Relaxed structures: Co3NiAl4

A uniaxial stress strained Co3NiAl4 along [11-20]. Positive strain is tensile. Indices refer to the conventional cell of the ordered crystal (R3). On the cubic axes of the simpler crystal in which Co and Ni aren't told apart, [11-20] is of the type <110>. The atoms and the rest of the lattice relaxed, so that the only stress is the imposed one.

Co3NiAl4 (R3), -0.5% uniaxial strain along [11-20], relaxed in PBE (VASP):
8
Lattice="-3.2403 1.8855 -2.6562 3.2412 1.8856 -2.6572 0.0004 -3.7661 -2.6532" pbc="T T T"
Al -0.002 0.004 -6.692
Co -0.952 -1.369 -4.924
Co 1.652 -0.138 -4.918
Co -0.704 1.516 -4.916
Al 0.625 -1.522 -3.09
Al -1.623 0.215 -3.089
Al 1.002 1.311 -3.089
Ni 0.007 0.002 -1.148

Co3NiAl4 (R3), -1% uniaxial strain along [11-20], relaxed in PBE (VASP):
8
Lattice="-3.2235 1.8904 -2.6608 3.2254 1.8907 -2.663 0.0007 -3.771 -2.6548" pbc="T T T"
Al -0.003 0.007 -6.704
Co -0.948 -1.366 -4.935
Co 1.638 -0.134 -4.925
Co -0.698 1.519 -4.919
Al 0.62 -1.522 -3.094
Al -1.613 0.215 -3.094
Al 1.001 1.316 -3.093
Ni 0.014 0.005 -1.149

Co3NiAl4 (R3), -1.5% uniaxial strain along [11-20], relaxed in PBE (VASP):
8
Lattice="-3.2066 1.8952 -2.6658 3.2096 1.8958 -2.6689 0.0009 -3.7757 -2.6565" pbc="T T T"
Al -0.004 0.011 -6.717
Co -0.944 -1.363 -4.947
Co 1.625 -0.13 -4.931
Co -0.693 1.522 -4.923
Al 0.615 -1.521 -3.099
Al -1.603 0.215 -3.098
Al 0.999 1.319 -3.097
Ni 0.02 0.008 -1.151

Co3NiAl4 (R3), -1.5% uniaxial strain along [11-20], other dimensions held, relaxed in PBE (VASP):
8
Lattice="-3.2081 1.8804 -2.6518 3.2081 1.8804 -2.6518 0 -3.7609 -2.6518" pbc="T T T"
Al -0.006 -0.002 -6.687
Co -0.945 -1.366 -4.922
Co 1.625 -0.14 -4.909
Co -0.694 1.506 -4.904
Al 0.615 -1.52 -3.085
Al -1.605 0.21 -3.085
Al 0.995 1.308 -3.082
Ni 0.015 0.005 -1.147
